Relaxed structures from a DFT study of Na on Ga's site in GaP (F-43m)

They can include metastable forms and reference structures, such as a clean host or a free molecule. Learned potentials proposed many of the starting structures, and made any amorphous part.

A periodic cell (Ga26NaP27, charge -2), relaxed in r2SCAN:
54
Lattice="-8.178 0 8.178 0 8.178 8.178 -8.178 8.178 0" pbc="T T T"
P -4.091 4.104 4.088
P -6.819 6.82 4.072
P -9.548 9.547 4.079
Ga -8.182 8.183 5.436
Ga -2.721 2.737 5.455
Ga -5.462 5.475 5.456
P -6.809 4.083 6.811
P -9.542 6.815 6.813
P -4.076 6.817 6.818
P -12.276 9.548 6.806
P -6.817 9.54 6.817
P -9.541 12.286 6.815
Ga -8.177 5.443 8.177
Ga -10.918 8.185 8.172
Ga -5.439 8.182 8.181
Ga -13.635 10.904 8.216
Ga -8.178 10.924 8.176
Ga -10.91 13.631 8.222
Na -8.169 16.297 8.196
P -9.543 4.085 9.545
P -12.281 6.82 9.536
P -6.812 6.813 9.545
P -9.537 9.54 9.539
P -4.081 9.546 9.549
P -12.271 12.257 9.534
P -6.817 12.288 9.539
P -14.922 9.631 9.611
P -9.65 14.9 9.645
Ga -10.899 5.474 10.896
Ga -13.64 8.233 10.893
Ga -8.174 8.183 10.918
Ga -16.318 10.903 10.898
Ga -10.911 10.907 10.914
Ga -5.46 10.914 10.895
Ga -13.624 13.618 10.91
Ga -8.225 13.632 10.907
Ga -10.912 16.321 10.91
P -9.536 6.817 12.281
P -12.263 9.528 12.271
P -6.806 9.546 12.277
P -15.001 12.258 12.263
P -9.53 12.254 12.276
P -12.266 14.996 12.269
Ga -10.889 8.23 13.645
Ga -13.62 10.908 13.622
Ga -8.217 10.897 13.64
Ga -16.311 13.633 13.627
Ga -10.908 13.617 13.624
Ga -13.624 16.32 13.623
P -9.6 9.617 14.935
P -14.892 14.905 14.89
P -12.258 12.255 15.004
Ga -10.894 10.899 16.317
Ga -13.626 13.632 16.309

A periodic cell (Ga26NaP27), relaxed in r2SCAN:
54
Lattice="-8.178 0 8.178 0 8.178 8.178 -8.178 8.178 0" pbc="T T T"
Ga -5.471 2.838 2.706
Ga -2.787 0.183 2.782
Ga -8.214 5.459 2.837
P -4.089 4.157 4.09
P -6.825 6.855 4.107
P -9.538 9.612 4.127
Ga -5.39 0.179 5.392
Ga -2.707 2.839 5.471
Ga -10.876 5.441 5.481
Ga -5.471 5.491 5.468
Ga -8.188 8.213 5.464
P -6.818 4.088 6.817
P -9.533 6.834 6.823
P -4.108 6.856 6.823
P -12.228 9.613 6.82
P -6.825 9.586 6.823
P -9.517 12.383 6.839
Ga -13.522 5.459 8.144
Ga -8.178 5.45 8.177
Ga -2.836 5.464 8.213
Ga -10.891 8.213 8.17
Ga -5.468 8.212 8.184
Ga -13.711 10.856 8.214
Ga -8.179 10.969 8.177
Na -8.169 15.619 8.19
P -9.537 4.089 9.539
P -6.823 6.834 9.533
P -12.248 6.854 9.532
P -15.079 9.439 9.455
P -9.53 9.586 9.532
P -4.13 9.612 9.534
P -12.328 12.205 9.54
P -6.839 12.38 9.518
P -9.917 14.795 9.919
Ga -16.318 10.856 10.823
Ga -5.48 5.442 10.874
Ga -10.887 5.491 10.887
Ga -8.169 8.213 10.89
Ga -13.666 8.254 10.868
Ga -10.921 10.912 10.923
P -9.53 6.854 12.249
P -6.816 9.61 12.228
P -14.993 12.206 12.205
P -12.264 9.524 12.27
P -9.538 12.204 12.332
P -12.264 14.944 12.265
Ga -8.139 5.464 13.521
Ga -13.612 10.913 13.613
Ga -10.863 8.254 13.67
Ga -8.216 10.85 13.713
P -14.617 14.798 14.621
P -12.203 12.205 14.996
P -9.447 9.431 15.088
Ga -10.82 10.853 16.319

A periodic cell (Ga26NaP27, atomic moments summing to 1.1 μB), relaxed in r2SCAN:
54
Lattice="-8.178 0 8.178 0 8.178 8.178 -8.178 8.178 0" pbc="T T T"
Ga -5.448 2.754 2.73
Ga -2.769 0.059 2.761
Ga -8.163 5.423 2.793
P -4.09 4.124 4.085
P -6.816 6.845 4.088
P -9.542 9.571 4.086
Ga -5.418 0.06 5.409
Ga -2.735 2.756 5.443
Ga -8.186 8.204 5.447
Ga -8.198 2.713 5.5
Ga -10.89 5.461 5.466
Ga -5.457 5.484 5.451
P -6.816 4.115 6.809
P -9.538 6.841 6.817
P -4.096 6.848 6.81
P -12.269 9.57 6.815
P -6.823 9.563 6.817
P -9.545 12.291 6.809
Ga -2.794 5.433 8.147
Ga -10.856 2.712 8.158
Ga -5.487 2.734 8.179
Ga -13.564 5.425 8.195
Ga -8.181 5.47 8.177
Ga -10.908 8.203 8.171
Ga -5.453 8.204 8.181
Ga -8.181 10.932 8.176
Na -8.136 15.954 8.221
P -9.547 4.113 9.541
P -12.268 6.845 9.541
P -6.82 6.839 9.534
P -9.538 9.562 9.534
P -4.09 9.571 9.537
P -12.297 12.25 9.546
P -6.813 12.29 9.543
P -14.965 9.595 9.568
P -9.797 14.761 9.792
Ga -8.174 2.733 10.869
Ga -10.902 5.486 10.898
Ga -5.468 5.468 10.888
Ga -13.635 8.244 10.9
Ga -8.174 8.203 10.902
Ga -10.906 10.918 10.908
P -14.988 12.25 12.238
P -9.545 6.85 12.262
P -12.259 9.559 12.274
P -6.82 9.57 12.266
P -9.541 12.24 12.305
P -12.267 14.985 12.268
Ga -8.206 5.433 13.561
Ga -13.626 10.917 13.627
Ga -10.88 8.252 13.655
P -14.743 14.762 14.737
P -9.52 9.544 15.012
P -12.229 12.241 14.992

A periodic cell (Ga26NaP27, charge +2), relaxed in r2SCAN:
54
Lattice="-8.178 0 8.178 0 8.178 8.178 -8.178 8.178 0" pbc="T T T"
Ga -5.456 5.488 0.148
Ga -5.657 8.039 2.47
Ga -5.241 2.696 2.712
Ga -8.097 5.308 2.843
Ga -10.826 8.09 2.761
Ga -0.219 3.047 3.027
P -3.948 4.086 4.11
P -6.785 6.726 4.128
P -9.436 9.487 4.096
Ga -7.781 2.729 5.404
Ga -10.983 5.468 5.542
Ga -5.301 5.466 5.466
Ga -8.099 8.131 5.494
Ga -13.462 8.198 5.515
Ga -5.555 10.917 5.459
Ga -10.733 10.959 5.474
P -6.669 4.109 6.842
P -9.5 6.779 6.817
P -3.977 6.869 6.839
P -12.069 9.567 6.786
P -6.808 9.532 6.865
P -9.476 12.336 6.921
Na -1.21 8.147 7.728
Ga -10.94 2.894 8.092
Ga -13.668 10.656 8.107
Ga -8.077 5.484 8.161
Ga -10.825 8.154 8.193
Ga -5.385 8.203 8.181
Ga -8.152 10.904 8.239
Ga -10.988 13.509 8.299
P -15.133 8.858 8.789
P -9.473 4.121 9.487
P -6.77 6.859 9.544
P -3.901 9.505 9.483
P -12.461 12.138 9.541
P -12.156 6.781 9.582
P -9.532 9.55 9.582
P -6.747 12.182 9.636
P -9.62 14.641 9.814
Ga -10.8 5.479 10.949
Ga -5.481 5.47 10.926
Ga -8.126 8.224 10.916
Ga -11.071 10.807 10.852
P -12.618 9.514 12.061
P -6.609 9.484 12.225
P -9.507 6.92 12.319
P -12.257 14.974 12.287
P -15.041 12.477 12.444
P -9.827 11.87 12.607
Ga -11.113 8.289 13.359
Ga -8.182 5.744 13.907
P -9.932 10.255 14.211
P -12.433 12.344 15.028
P -14.791 15.365 15.365

A periodic cell (Ga26NaP27, charge -1, atomic moments summing to 0.6 μB), relaxed in r2SCAN:
54
Lattice="-8.178 0 8.178 0 8.178 8.178 -8.178 8.178 0" pbc="T T T"
Ga -5.456 2.768 2.723
Ga -2.757 0.07 2.755
Ga -8.193 5.437 2.791
P -4.089 4.128 4.088
P -6.821 6.843 4.091
P -9.538 9.582 4.09
Ga -5.422 0.067 5.422
Ga -8.186 8.207 5.449
Ga -2.724 2.77 5.454
Ga -10.895 5.459 5.459
Ga -5.463 5.484 5.459
P -6.816 4.1 6.816
P -9.538 6.837 6.817
P -4.094 6.841 6.819
P -12.264 9.58 6.817
P -6.816 9.571 6.814
P -9.537 12.313 6.817
Ga -13.567 5.439 8.162
Ga -2.791 5.439 8.189
Ga -8.178 5.462 8.178
Ga -10.906 8.206 8.171
Ga -5.452 8.206 8.183
Ga -13.68 10.888 8.217
Ga -8.18 10.938 8.176
Na -8.168 15.908 8.198
P -9.54 4.1 9.54
P -12.264 6.843 9.535
P -6.816 6.836 9.539
P -15.014 9.529 9.519
P -9.54 9.57 9.541
P -4.093 9.581 9.537
P -12.307 12.24 9.538
P -6.818 12.31 9.537
P -9.793 14.796 9.792
Ga -10.894 5.486 10.893
Ga -5.459 5.462 10.897
Ga -8.172 8.205 10.905
Ga -13.652 8.254 10.881
Ga -16.314 10.889 10.853
Ga -10.917 10.924 10.919
P -14.995 12.241 12.227
P -9.535 6.842 12.264
P -12.263 9.539 12.27
P -6.817 9.578 12.264
P -9.534 12.237 12.311
P -12.264 14.998 12.268
Ga -8.16 5.443 13.565
Ga -13.615 10.924 13.616
Ga -10.878 8.251 13.656
Ga -8.22 10.879 13.685
P -14.749 14.806 14.75
P -9.509 9.513 15.025
P -12.223 12.238 14.999
Ga -10.849 10.882 16.313

A periodic cell (Ga26NaP27, charge +1, atomic moments summing to 0.5 μB), relaxed in r2SCAN:
54
Lattice="-8.178 0 8.178 0 8.178 8.178 -8.178 8.178 0" pbc="T T T"
Ga -5.562 5.505 0.07
Ga -5.638 8.168 2.606
Ga -5.276 2.704 2.692
Ga -8.05 5.362 2.826
Ga -10.832 8.137 2.789
P -3.999 4.091 4.101
P -9.494 9.533 4.105
P -6.785 6.761 4.173
Ga -5.536 10.908 5.437
Ga -7.719 2.737 5.47
Ga -5.293 5.498 5.486
Ga -0.02 5.471 5.464
Ga -13.582 8.165 5.515
Ga -8.178 8.153 5.48
Ga -10.856 10.888 5.477
Ga -10.992 5.452 5.555
P -9.547 6.797 6.837
P -12.241 9.547 6.846
P -6.818 9.518 6.842
P -9.518 12.259 6.843
P -6.643 4.163 6.892
P -3.932 6.881 6.855
Na -0.762 8.325 7.876
Ga -10.931 2.918 8.108
Ga -8.143 5.477 8.184
Ga -10.92 8.157 8.2
Ga -5.385 8.204 8.171
Ga -8.186 10.878 8.202
Ga -13.642 10.819 8.28
Ga -10.878 13.565 8.258
P -15.143 9.471 9.404
P -9.506 4.114 9.531
P -6.761 6.839 9.531
P -3.916 9.514 9.479
P -12.309 6.817 9.562
P -9.556 9.526 9.566
P -12.305 12.241 9.566
P -6.79 12.173 9.603
P -9.585 14.705 9.815
Ga -10.885 5.48 10.881
Ga -8.146 8.189 10.889
Ga -11.02 10.816 10.893
Ga -16.328 10.866 10.854
Ga -13.643 13.628 10.925
P -9.527 6.845 12.246
P -12.477 9.496 12.169
P -6.65 9.491 12.199
P -15.044 12.276 12.246
P -12.265 14.97 12.292
P -9.765 11.867 12.655
Ga -10.982 8.257 13.432
P -9.863 10.25 14.265
P -12.443 12.325 15.03
P -14.992 14.986 14.966

A periodic cell (Ga26NaP27, atomic moments summing to 1.1 μB), relaxed in r2SCAN:
54
Lattice="-8.178 0 8.178 0 8.178 8.178 -8.178 8.178 0" pbc="T T T"
Na -7.871 7.98 0.186
Ga -0.047 2.772 2.734
P -4.113 4.102 4.075
P -6.827 6.835 4.082
P -9.566 9.552 4.077
Ga -2.756 2.738 5.434
Ga -0.049 5.428 5.4
Ga -5.466 5.474 5.442
Ga -8.197 8.196 5.44
P -6.834 4.11 6.798
P -9.558 6.83 6.807
P -4.104 6.83 6.806
P -12.291 9.549 6.8
P -6.831 9.552 6.805
P -9.567 12.269 6.801
Ga -5.451 2.779 8.142
Ga -8.196 5.463 8.171
Ga -2.765 5.453 8.15
Ga -10.925 8.193 8.166
Ga -5.466 8.189 8.169
Ga -8.198 10.915 8.163
P -9.567 4.104 9.529
P -12.286 6.828 9.532
P -6.833 6.825 9.527
P -9.558 9.55 9.529
P -4.108 9.557 9.526
P -12.273 12.272 9.549
P -6.834 12.275 9.526
P -14.8 9.768 9.748
P -9.709 14.839 9.685
Ga -10.924 5.469 10.895
Ga -5.474 5.467 10.884
Ga -8.196 8.182 10.892
Ga -2.764 8.209 10.895
Ga -10.909 10.911 10.913
Ga -5.474 10.918 10.89
Ga -8.191 13.605 10.939
Ga -13.585 8.208 10.956
P -6.84 9.553 12.248
P -9.56 6.827 12.258
P -12.223 9.542 12.313
P -9.541 12.241 12.295
P -14.988 12.262 12.258
P -12.267 14.983 12.251
Ga -5.447 8.211 13.571
Ga -13.623 10.907 13.629
Ga -10.905 13.627 13.626
Ga -10.849 8.228 13.694
Ga -8.221 10.87 13.672
P -14.8 14.772 14.756
P -12.228 12.232 14.993
P -9.475 9.498 15.056
Ga -10.86 10.858 16.318
Ga -13.589 13.585 16.348

A periodic cell (Ga26NaP27, charge -2), relaxed in r2SCAN:
54
Lattice="-8.178 0 8.178 0 8.178 8.178 -8.178 8.178 0" pbc="T T T"
Ga -5.447 2.765 2.712
P -4.077 4.134 4.083
P -6.816 6.851 4.059
P -9.539 9.579 4.065
Ga -5.455 5.509 5.444
Ga -8.172 8.221 5.427
Ga -2.71 2.763 5.451
P -6.809 4.119 6.796
P -9.539 6.849 6.799
P -4.062 6.856 6.802
P -12.273 9.578 6.8
P -6.804 9.579 6.803
P -9.53 12.324 6.808
Ga -5.438 2.78 8.194
Ga -8.169 5.485 8.167
Ga -2.702 5.514 8.212
Ga -10.911 8.218 8.168
Ga -5.426 8.221 8.167
Na -16.268 8.269 8.203
Ga -8.169 10.958 8.168
P -9.538 4.116 9.526
P -12.276 6.844 9.522
P -6.803 6.856 9.533
P -9.53 9.576 9.534
P -4.062 9.58 9.537
P -12.254 12.313 9.505
P -6.805 12.322 9.532
P -9.592 14.982 9.585
P -14.86 9.709 9.65
Ga -8.141 2.775 10.894
Ga -10.889 5.504 10.882
Ga -5.44 5.479 10.895
Ga -13.62 8.248 10.894
Ga -8.169 8.217 10.915
Ga -10.914 10.946 10.894
Ga -8.227 13.68 10.876
Ga -10.887 16.345 10.884
P -9.532 6.848 12.277
P -12.251 9.555 12.259
P -6.799 9.581 12.276
P -15.006 12.305 12.256
P -9.52 12.296 12.252
P -12.258 15.04 12.251
Ga -10.877 8.273 13.634
Ga -13.615 10.943 13.597
Ga -8.223 10.933 13.626
Ga -10.907 13.65 13.606
Ga -16.3 13.679 13.63
Ga -13.628 16.344 13.624
P -9.589 9.643 14.921
P -14.909 14.955 14.905
P -12.254 12.286 14.994
Ga -10.883 10.927 16.292
Ga -13.627 13.667 16.289

A periodic cell (Ga26NaP27, charge -2), relaxed in r2SCAN:
54
Lattice="-8.178 0 8.178 0 8.178 8.178 -8.178 8.178 0" pbc="T T T"
P -4.091 4.11 4.072
P -6.815 6.829 4.056
P -9.545 9.557 4.064
Ga -2.719 2.746 5.44
Ga -5.461 5.483 5.441
Ga -8.178 8.194 5.423
P -6.808 4.093 6.796
P -9.54 6.826 6.799
P -4.071 6.828 6.8
P -12.273 9.558 6.792
P -6.813 9.554 6.801
P -9.54 12.301 6.798
Ga -8.175 5.454 8.161
Na -16.329 8.192 8.202
Ga -10.918 8.194 8.162
Ga -5.436 8.192 8.164
Ga -13.635 10.912 8.201
Ga -8.177 10.938 8.162
Ga -10.902 13.649 8.207
P -9.541 4.096 9.529
P -12.281 6.828 9.525
P -6.812 6.827 9.53
P -9.538 9.556 9.525
P -4.076 9.557 9.53
P -12.269 12.272 9.514
P -6.814 12.301 9.524
P -14.885 9.672 9.629
P -9.627 14.936 9.609
Ga -10.898 5.48 10.879
Ga -5.445 5.453 10.894
Ga -13.636 8.242 10.881
Ga -8.175 8.197 10.904
Ga -16.315 10.912 10.879
Ga -10.911 10.924 10.899
Ga -5.459 10.92 10.878
Ga -8.223 13.652 10.882
Ga -10.906 16.331 10.893
P -15.004 12.272 12.246
P -9.539 6.828 12.266
P -12.263 9.541 12.255
P -6.807 9.558 12.264
P -9.525 12.274 12.256
P -12.267 15.008 12.254
Ga -10.889 8.242 13.626
Ga -13.619 10.924 13.605
Ga -8.217 10.911 13.623
Ga -10.907 13.63 13.608
Ga -16.308 13.651 13.615
Ga -13.628 16.331 13.615
P -9.604 9.636 14.916
P -14.918 14.944 14.897
P -12.262 12.275 14.989
Ga -10.895 10.915 16.3
Ga -13.635 13.654 16.29

A periodic cell (Ga63NaP64, atomic moments summing to 1.1 μB), relaxed in r2SCAN:
128
Lattice="-10.904 0 10.904 0 10.904 10.904 -10.904 10.904 0" pbc="T T T"
Ga -5.431 5.425 0.007
Ga -8.124 8.131 0.017
Ga -8.175 5.445 2.73
Ga -5.451 8.17 2.725
Ga -2.768 0.026 2.765
Ga -10.889 8.13 2.782
P -4.087 4.083 4.088
P -6.814 6.808 4.091
P -9.535 9.538 4.094
P -12.262 12.265 4.094
Ga -0.006 5.431 5.438
Ga -8.176 13.62 5.45
Ga -5.451 0 5.453
Ga -10.898 5.424 5.474
Ga -5.452 5.444 5.453
Ga -13.628 8.167 5.464
Ga -8.18 8.171 5.454
Ga -2.724 8.173 5.451
Ga -10.908 10.893 5.453
Ga -5.449 10.894 5.455
Ga -13.63 13.625 5.452
P -6.817 4.083 6.818
P -9.539 6.804 6.82
P -4.09 6.81 6.814
P -12.265 9.531 6.82
P -6.817 9.53 6.817
P -14.992 12.261 6.816
P -9.541 12.258 6.814
P -12.269 14.985 6.817
Ga -8.139 0.027 8.137
Ga -0.022 8.138 8.125
Ga -8.187 5.437 8.187
Ga -2.729 5.447 8.174
Ga -16.345 8.167 8.181
Ga -10.904 8.165 8.183
Ga -5.453 8.173 8.181
Ga -13.63 10.897 8.179
Ga -8.177 10.899 8.18
Ga -16.357 13.625 8.178
Ga -10.902 13.623 8.177
Ga -5.445 13.619 8.178
Ga -8.177 16.343 8.179
P -9.544 4.071 9.542
P -12.265 6.8 9.543
P -6.818 6.805 9.54
P -14.988 9.531 9.543
P -9.54 9.533 9.542
P -4.093 9.543 9.532
P -17.714 12.265 9.546
P -12.267 12.261 9.541
P -6.812 12.259 9.544
P -14.991 14.985 9.539
P -9.542 14.986 9.543
P -12.267 17.711 9.541
Ga -10.903 5.432 10.905
Ga -5.466 5.431 10.897
Ga -2.777 8.139 10.88
Ga -13.626 8.166 10.904
Ga -8.18 8.166 10.905
Ga -16.356 10.893 10.901
Ga -10.904 10.897 10.904
Ga -5.452 10.893 10.909
Ga -19.093 13.617 10.92
Ga -13.631 13.623 10.906
Ga -8.176 13.623 10.904
Ga -10.903 16.35 10.904
Na -10.877 21.537 10.931
P -12.265 4.071 12.264
P -14.989 6.804 12.269
P -9.541 6.801 12.267
P -17.714 9.538 12.274
P -12.267 9.533 12.268
P -6.819 9.531 12.267
P -20.37 12.317 12.343
P -14.994 12.258 12.266
P -9.541 12.262 12.268
P -4.092 12.266 12.261
P -17.716 14.984 12.267
P -12.264 14.986 12.265
P -6.815 14.984 12.271
P -15.021 17.683 12.273
P -9.54 17.711 12.268
P -12.494 20.217 12.495
Ga -13.621 5.437 13.622
Ga -10.903 8.166 13.627
Ga -5.462 8.169 13.629
Ga -19.07 10.929 13.642
Ga -13.629 10.899 13.632
Ga -8.178 10.898 13.63
Ga -21.79 13.618 13.62
Ga -16.358 13.62 13.632
Ga -10.904 13.623 13.633
Ga -5.45 13.623 13.63
Ga -19.084 16.343 13.628
Ga -13.629 16.343 13.631
P -12.267 6.805 14.99
P -14.991 9.53 14.991
P -9.541 9.531 14.989
P -17.699 12.258 15.013
P -12.264 12.259 14.996
P -6.814 12.26 14.994
P -20.445 14.985 14.997
P -14.99 14.98 14.994
P -9.537 14.984 14.993
P -17.718 17.704 14.993
P -12.271 17.676 15.029
P -15.011 20.427 15.014
Ga -8.178 8.169 16.346
Ga -10.899 10.893 16.357
Ga -13.63 13.619 16.363
Ga -8.178 13.623 16.358
Ga -16.354 16.343 16.358
P -12.276 9.543 17.715
P -15.006 12.255 17.706
P -9.547 12.266 17.716
P -17.718 14.981 17.722
P -12.264 14.98 17.721
P -20.439 17.683 17.69
P -14.989 17.702 17.723
P -17.699 20.427 17.701
Ga -13.627 10.942 19.085
Ga -10.933 13.607 19.101
Ga -13.626 16.338 19.087
P -20.217 20.217 20.218
P -12.305 12.287 20.406
P -14.99 14.98 20.449
P -17.684 17.677 20.442
Ga -13.61 13.607 21.781

A periodic cell (Ga63NaP64, charge +2), relaxed in r2SCAN:
128
Lattice="-10.904 0 10.904 0 10.904 10.904 -10.904 10.904 0" pbc="T T T"
Ga -8.149 8.202 0.086
Ga -8.263 10.786 2.529
Ga -5.404 2.715 2.7
Ga -8.176 5.439 2.751
Ga -5.393 8.129 2.774
Ga -0.252 2.88 2.883
P -4.059 4.08 4.079
P -6.802 6.787 4.108
P -9.558 9.49 4.063
P -12.293 12.185 4.074
Ga -10.715 5.581 5.31
Ga -5.645 10.833 5.326
Ga -8.075 2.708 5.445
Ga -8.188 8.153 5.442
Ga -10.883 10.864 5.442
Ga -13.603 13.636 5.447
Ga -8.243 13.585 5.415
Ga -5.408 5.456 5.453
Ga -0.038 5.526 5.524
Ga -2.709 8.193 5.488
Ga -16.356 10.891 5.468
P -6.748 4.084 6.811
P -4.063 6.825 6.831
P -12.265 9.512 6.799
P -6.861 9.498 6.826
P -14.938 12.246 6.785
P -9.57 12.245 6.817
P -12.266 15.001 6.838
P -9.527 6.781 6.872
Ga -16.224 13.665 8.138
Ga -10.554 2.731 8.151
Ga -8.085 5.443 8.19
Ga -10.935 8.159 8.189
Ga -5.415 8.201 8.183
Ga -18.936 10.919 8.231
Ga -13.608 10.881 8.174
Ga -8.217 10.876 8.18
Ga -10.911 13.622 8.19
Ga -5.591 13.641 8.155
Ga -13.592 16.402 8.203
Ga -8.238 16.375 8.193
Ga -0.036 8.341 8.353
P -12.282 6.769 9.535
P -6.777 6.833 9.549
P -14.959 9.504 9.53
P -9.566 9.513 9.549
P -6.871 12.249 9.547
P -17.528 12.287 9.48
P -12.267 12.253 9.544
P -9.415 4.091 9.591
P -4.048 9.587 9.551
P -14.944 15.022 9.555
P -9.564 14.991 9.557
P -12.263 17.768 9.615
Na -0.998 11.056 10.391
Ga -19.041 13.414 10.849
Ga -10.867 5.45 10.879
Ga -13.622 8.151 10.912
Ga -8.174 8.172 10.9
Ga -16.289 10.868 10.904
Ga -10.918 10.887 10.911
Ga -5.47 10.91 10.885
Ga -13.622 13.617 10.909
Ga -8.214 13.621 10.918
Ga -16.415 16.28 10.909
Ga -10.899 16.363 10.931
Ga -5.594 16.426 10.972
Ga -13.687 19.042 11.006
P -20.456 11.644 11.602
P -12.29 4.093 12.189
P -4.044 12.246 12.21
P -17.799 14.888 12.248
P -14.991 6.79 12.266
P -9.543 6.809 12.26
P -17.599 9.475 12.295
P -12.275 9.524 12.275
P -6.816 9.537 12.261
P -14.977 12.255 12.282
P -9.564 12.252 12.282
P -12.272 14.989 12.274
P -6.848 14.961 12.303
P -15.086 17.647 12.285
P -9.539 17.704 12.306
P -12.318 20.312 12.359
Ga -8.205 5.416 13.601
Ga -13.629 5.464 13.637
Ga -5.5 8.148 13.645
Ga -10.898 8.183 13.626
Ga -13.635 10.884 13.642
Ga -8.177 10.899 13.625
Ga -16.407 13.576 13.614
Ga -10.942 13.608 13.632
Ga -13.684 16.303 13.617
Ga -13.659 21.701 13.609
Ga -10.952 19.012 13.669
P -17.885 12.216 14.858
P -12.267 6.838 14.997
P -14.99 9.535 15.025
P -9.541 9.542 14.995
P -6.766 12.246 14.959
P -12.284 12.254 15.019
P -9.528 14.918 15.013
P -20.497 15.013 15.003
P -15.057 14.962 14.984
P -17.782 17.691 14.998
P -15.043 20.411 15.015
P -12.338 17.623 15.051
Ga -13.777 13.526 16.319
Ga -16.413 16.334 16.348
Ga -8.204 8.181 16.375
Ga -10.887 10.912 16.358
Ga -13.664 19.064 16.379
P -15.272 12.24 17.58
P -9.406 12.201 17.687
P -17.822 15.004 17.683
P -15.035 17.686 17.715
P -17.71 20.414 17.731
P -12.265 9.613 17.763
P -20.491 17.839 17.826
P -12.584 14.55 18.127
Ga -13.831 10.975 18.871
Ga -16.361 19.063 19.102
Ga -13.765 16.359 19.164
P -12.712 12.982 19.703
P -15.233 15.083 20.466
P -17.792 17.758 20.45
P -20.264 20.813 20.803
Ga -13.789 13.781 21.731

A periodic cell (Ga63NaP64, charge -1, atomic moments summing to 0.6 μB), relaxed in r2SCAN:
128
Lattice="-10.904 0 10.904 0 10.904 10.904 -10.904 10.904 0" pbc="T T T"
Ga -2.75 0.023 2.749
Ga -10.908 8.138 2.774
P -4.088 4.086 4.088
P -6.816 6.814 4.088
P -9.539 9.544 4.086
P -12.257 12.273 4.086
Ga -8.186 8.18 5.448
Ga -10.908 10.898 5.444
Ga -13.626 13.624 5.447
Ga -10.902 16.331 5.434
Ga -5.452 5.452 5.452
Ga -13.625 8.169 5.456
Ga -5.451 10.903 5.453
P -6.815 4.086 6.816
P -9.54 6.807 6.817
P -4.088 6.813 6.816
P -12.267 9.536 6.819
P -6.815 9.532 6.815
P -14.994 12.263 6.814
P -9.541 12.259 6.813
P -12.27 14.987 6.816
Ga -8.158 0.017 8.159
Ga -8.188 5.44 8.188
Ga -16.352 8.169 8.181
Ga -10.905 8.168 8.179
Ga -5.449 8.18 8.185
Ga -13.631 10.902 8.177
Ga -8.176 10.9 8.176
Ga -16.36 13.624 8.182
Ga -10.901 13.626 8.173
Ga -8.174 16.348 8.176
Ga -13.628 16.357 8.18
P -9.542 4.073 9.543
P -12.266 6.805 9.542
P -6.816 6.807 9.541
P -14.989 9.536 9.541
P -9.541 9.535 9.542
P -4.086 9.543 9.538
P -17.722 12.272 9.549
P -12.266 12.266 9.541
P -6.813 12.259 9.542
P -14.992 14.986 9.537
P -9.541 14.987 9.542
P -12.265 17.719 9.541
Ga -10.903 5.432 10.904
Ga -19.036 8.141 10.895
Ga -2.775 8.136 10.906
Ga -13.629 8.169 10.902
Ga -8.178 8.169 10.906
Ga -16.364 10.898 10.899
Ga -10.904 10.901 10.904
Ga -5.444 10.897 10.909
Ga -19.102 13.617 10.948
Ga -13.634 13.626 10.906
Ga -8.173 13.626 10.902
Ga -16.374 16.329 10.905
Ga -5.433 16.33 10.903
Ga -10.904 16.359 10.904
Na -10.913 21.545 10.921
P -12.264 4.073 12.266
P -14.99 6.808 12.267
P -9.54 6.806 12.268
P -17.722 9.543 12.269
P -12.266 9.535 12.267
P -6.817 9.536 12.268
P -20.406 12.298 12.307
P -14.994 12.259 12.267
P -9.54 12.265 12.267
P -4.087 12.274 12.258
P -17.717 14.986 12.266
P -12.265 14.987 12.266
P -6.816 14.987 12.271
P -15.029 17.673 12.267
P -9.541 17.719 12.265
P -12.479 20.23 12.477
Ga -13.619 5.44 13.62
Ga -16.359 8.18 13.622
Ga -10.901 8.169 13.63
Ga -13.631 10.901 13.632
Ga -8.177 10.902 13.631
Ga -19.089 10.953 13.622
Ga -21.761 13.619 13.61
Ga -16.362 13.622 13.634
Ga -10.905 13.627 13.635
Ga -5.448 13.624 13.626
Ga -19.08 16.344 13.631
Ga -13.631 16.347 13.633
Ga -8.18 16.358 13.628
Ga -16.359 19.073 13.627
P -12.266 6.807 14.991
P -14.992 9.532 14.992
P -9.539 9.535 14.991
P -17.703 12.254 15.008
P -12.265 12.259 14.995
P -6.813 12.262 14.995
P -20.445 14.988 14.996
P -14.991 14.981 14.995
P -9.536 14.987 14.993
P -17.718 17.71 14.993
P -12.266 17.673 15.032
P -15.006 20.436 15.008
Ga -19.077 13.622 16.349
Ga -13.622 8.18 16.359
Ga -10.899 10.897 16.364
Ga -13.632 13.621 16.365
Ga -8.181 13.623 16.361
Ga -16.354 16.346 16.357
Ga -10.905 16.329 16.376
Ga -19.084 19.073 16.353
Ga -16.356 21.803 16.357
P -12.268 9.542 17.722
P -15.005 12.253 17.706
P -9.548 12.272 17.722
P -17.717 14.981 17.72
P -12.264 14.985 17.719
P -20.444 17.674 17.683
P -14.99 17.71 17.721
P -17.704 20.436 17.706
Ga -10.894 8.141 19.035
Ga -13.62 10.952 19.09
Ga -16.347 13.621 19.079
Ga -10.947 13.614 19.104
Ga -13.629 16.342 19.082
P -20.251 20.246 20.251
P -12.303 12.293 20.409
P -14.993 14.986 20.447
P -17.681 17.675 20.446
Ga -13.607 13.615 21.763
